Relaxed structures: ZnAl2Se4

One point defect at a time was put into ZnAl2Se4: Al vacancy (site 1 of 2); Zn vacancy. The perfect cell has 35 atoms. Its lattice was held, and the atoms relaxed.

A neutral Al vacancy (site 1 of 2) in ZnAl2Se4 (I-4), 35-atom cell, spin-polarized, relaxed in r2SCAN:
{"group": "C2", "cell": {"a": 17.621, "b": 10.904, "c": 12.46, "beta": 135.0}, "sites": [["Al", "2b", 0, 0.7014, 0.5], ["Al", "4c", 0.0905, 0.1914, 0.8894], ["Al", "4c", 0.1046, 0.9453, 0.4166], ["Al", "4c", 0.1948, 0.454, 0.7969], ["Al", "4c", 0.1965, 0.7065, 0.2966], ["Se", "4c", 0.0427, 0.333, 0.7009], ["Se", "4c", 0.0428, 0.5818, 0.1635], ["Se", "4c", 0.0485, 0.0512, 0.2041], ["Se", "4c", 0.0547, 0.8339, 0.6968], ["Se", "4c", 0.0923, 0.3116, 0.0606], ["Se", "4c", 0.1443, 0.5701, 0.5903], ["Se", "4c", 0.1529, 0.8422, 0.1067], ["Se", "4c", 0.159, 0.0728, 0.6172], ["Se", "4c", 0.2438, 0.3296, 0.4927], ["Se", "4c", 0.2494, 0.0801, 0.9999], ["Zn", "2b", 0, 0.2012, 0.5], ["Zn", "4c", 0.094, 0.7107, 0.8981], ["Zn", "4c", 0.1952, 0.187, 0.2999]]}

A neutral Zn vacancy in ZnAl2Se4 (I-4), 35-atom cell, spin-polarized, relaxed in r2SCAN:
{"group": "I-4", "cell": {"a": 12.46, "c": 10.904}, "sites": [["Al", "2b", 0, 0, 0.5], ["Al", "2d", 0, 0.5, 0.75], ["Al", "8g", 0.1005, 0.3003, 0.9971], ["Al", "8g", 0.101, 0.8012, 0.248], ["Se", "8g", 0.0456, 0.6469, 0.1301], ["Se", "8g", 0.0484, 0.1501, 0.8756], ["Se", "8g", 0.0519, 0.6546, 0.6331], ["Se", "8g", 0.0523, 0.1453, 0.3678], ["Se", "8g", 0.2449, 0.2473, 0.1309], ["Zn", "8g", 0.1013, 0.299, 0.4993]]}
